Computed properties of SiBiI (P3m1)

This crystal was built from SiAsI (P3m1; itself made from PtTe2 by substitution) by replacing As by Bi.

The geometry is from rev-vdW-DF2 (VASP, 450 eV cutoff) under symmetry constraints.

Computing times, on virtual CPUs of a shared server
Method | k-points | One run
rev-vdW-DF2 (VASP) | 11×11×5 | 57 s on 1 CPU
r2SCAN (VASP) | 11×11×5 | 2.8 min on 1 CPU
HSE06 (VASP) | 6×6×3 | 4.2 min on 1 CPU
One run is the wall time to compute the 3-atom cell from scratch, at fixed geometry with those k-points, plus any analysis of its bands, orbitals and charges, which differs between methods.

A machine-learned potential finds that this structure, once disturbed, distorts and gains at least 172 meV per atom. The density of states is a broadened average over interpolated bands, and can be 20% or more from the value at the Fermi level itself. The formation energy's elemental references include the I2 molecule. The Fermi velocity is from interpolated bands, which at times puts it 10 to 20% too low.

Property | rev-vdW-DF2
Formation energy (eV/atom) | 0.108
Volume per atom (Å³) | 30.26
Density of states at E_F (states/eV per atom) | 0.58
Mean Fermi velocity (10⁵ m/s) | 5.5

It has no band gap in rev-vdW-DF2, and the states at the Fermi level are mainly Bi p and I p.

In rev-vdW-DF2 it is unstable against its elements.

The crystal is trigonal (P3m1). Its primitive cell in POSCAR format:
SiBiI
1.0
4.0084 0 0
-2.0042 3.4714 0
0 0 6.5243
Si Bi I
1 1 1
Direct
0.3333 0.6667 0.9677
0 0 0.7414
0.6667 0.3333 0.2909